Relaxed structures: PdNiSn4

Films of PdNiSn4 with (101) faces were cut to different thicknesses. Each has the bulk's composition, and bare surfaces. Indices refer to the conventional cell of the ordered crystal (P4/mmm). On the cubic axes of the simpler crystal in which Ni and Pd aren't told apart, (101) is of the type {111}. The in-plane lattice was held at the bulk's, and all atoms relaxed.

The (101) surface of PdNiSn4 (P4/mmm), 3.7 Å film, relaxed in r2SCAN:
6
Lattice="7.824 0 0 0 4.471 0 0 0 14.8902" pbc="T T F"
Sn 4.033 2.236 6.572
Sn 7.758 0 6.705
Ni 5.248 0 7.445
Pd 1.336 2.236 7.445
Sn 2.738 0 8.185
Sn 6.463 2.236 8.318

The (101) surface of PdNiSn4 (P4/mmm), 3.7 Å film, relaxed in PBEsol:
6
Lattice="7.7848 0 0 0 4.4496 0 0 0 14.8902" pbc="T T F"
Sn 4.01 2.225 6.578
Sn 7.724 0 6.696
Ni 5.222 0 7.445
Pd 1.329 2.225 7.445
Sn 2.72 0 8.194
Sn 6.434 2.225 8.313

The (101) surface of PdNiSn4 (P4/mmm), 7.3 Å film, relaxed in r2SCAN:
12
Lattice="7.824 0 0 0 4.471 0 0 0 18.5426" pbc="T T F"
Sn 7.746 0 6.496
Sn 4.038 2.236 6.485
Pd 1.339 2.236 7.531
Ni 5.278 0 7.639
Sn 2.732 0 8.253
Sn 6.504 2.236 8.271
Sn 5.188 0 10.289
Sn 1.417 2.236 10.272
Ni 2.642 0 10.904
Pd 6.582 2.236 11.011
Sn 0.175 0 12.047
Sn 3.883 2.236 12.057

The (101) surface of PdNiSn4 (P4/mmm), 7.3 Å film, relaxed in PBEsol:
12
Lattice="7.7848 0 0 0 4.4496 0 0 0 18.5426" pbc="T T F"
Sn 7.707 0 6.519
Sn 4.027 2.225 6.505
Pd 1.335 2.225 7.509
Ni 5.255 0 7.638
Sn 2.717 0 8.263
Sn 6.479 2.225 8.302
Sn 1.402 2.225 10.24
Sn 5.164 0 10.279
Ni 2.626 0 10.905
Pd 6.546 2.225 11.034
Sn 0.174 0 12.024
Sn 3.854 2.225 12.038

The (101) surface of PdNiSn4 (P4/mmm), 11.0 Å film, relaxed in r2SCAN:
18
Lattice="7.824 0 0 0 4.471 0 0 0 22.1949" pbc="T T F"
Sn 7.736 0 6.498
Sn 4.02 2.236 6.498
Pd 1.334 2.236 7.499
Ni 5.256 0 7.59
Sn 2.714 0 8.294
Sn 6.501 2.236 8.271
Sn 5.21 0 10.182
Sn 1.424 2.236 10.199
Ni 2.672 0 11.097
Pd 6.584 2.236 11.097
Sn 0.135 0 12.013
Sn 3.92 2.236 11.996
Sn 2.631 0 13.901
Sn 6.668 2.236 13.924
Ni 0.088 0 14.605
Pd 4.011 2.236 14.696
Sn 5.433 0 15.697
Sn 1.324 2.236 15.697

The (101) surface of PdNiSn4 (P4/mmm), 11.0 Å film, relaxed in PBEsol:
18
Lattice="7.7848 0 0 0 4.4496 0 0 0 22.1949" pbc="T T F"
Sn 7.706 0 6.535
Sn 4.005 2.225 6.539
Pd 1.333 2.225 7.487
Ni 5.232 0 7.586
Sn 2.696 0 8.321
Sn 6.479 2.225 8.305
Sn 5.185 0 10.184
Sn 1.417 2.225 10.196
Ni 2.659 0 11.097
Pd 6.551 2.225 11.097
Sn 0.133 0 12.011
Sn 3.901 2.225 11.999
Sn 2.622 0 13.874
Sn 6.624 2.225 13.89
Ni 0.086 0 14.609
Pd 3.985 2.225 14.708
Sn 5.397 0 15.66
Sn 1.313 2.225 15.656

The (101) surface of PdNiSn4 (P4/mmm), 14.6 Å film, relaxed in r2SCAN:
24
Lattice="7.824 0 0 0 4.471 0 0 0 25.8472" pbc="T T F"
Sn 7.704 0 6.485
Sn 3.987 2.236 6.519
Pd 1.301 2.236 7.476
Ni 5.208 0 7.568
Sn 2.666 0 8.299
Sn 6.48 2.236 8.252
Sn 5.191 0 10.165
Sn 1.413 2.236 10.202
Pd 6.587 2.236 11.048
Ni 2.659 0 11.06
Sn 3.934 2.236 11.997
Sn 0.121 0 12.052
Sn 2.648 0 13.795
Sn 6.659 2.236 13.85
Ni 0.109 0 14.787
Pd 4.006 2.236 14.8
Sn 1.355 2.236 15.646
Sn 5.402 0 15.682
Sn 0.103 0 17.548
Sn 4.113 2.236 17.595
Ni 5.385 0 18.279
Pd 1.468 2.236 18.371
Sn 6.605 2.236 19.328
Sn 2.889 0 19.362

The (101) surface of PdNiSn4 (P4/mmm), 14.6 Å film, relaxed in PBEsol:
24
Lattice="7.7848 0 0 0 4.4496 0 0 0 25.8472" pbc="T T F"
Sn 7.674 0 6.522
Sn 3.973 2.225 6.552
Pd 1.299 2.225 7.478
Ni 5.187 0 7.578
Sn 2.654 0 8.322
Sn 6.453 2.225 8.289
Sn 5.167 0 10.179
Sn 1.399 2.225 10.206
Ni 2.638 0 11.06
Pd 6.549 2.225 11.067
Sn 3.908 2.225 11.997
Sn 0.118 0 12.059
Sn 2.636 0 13.789
Sn 6.632 2.225 13.851
Ni 0.117 0 14.788
Pd 3.991 2.225 14.78
Sn 1.356 2.225 15.641
Sn 5.373 0 15.668
Sn 0.101 0 17.525
Sn 4.086 2.225 17.558
Ni 5.352 0 18.269
Pd 1.456 2.225 18.369
Sn 2.865 0 19.326
Sn 6.567 2.225 19.295
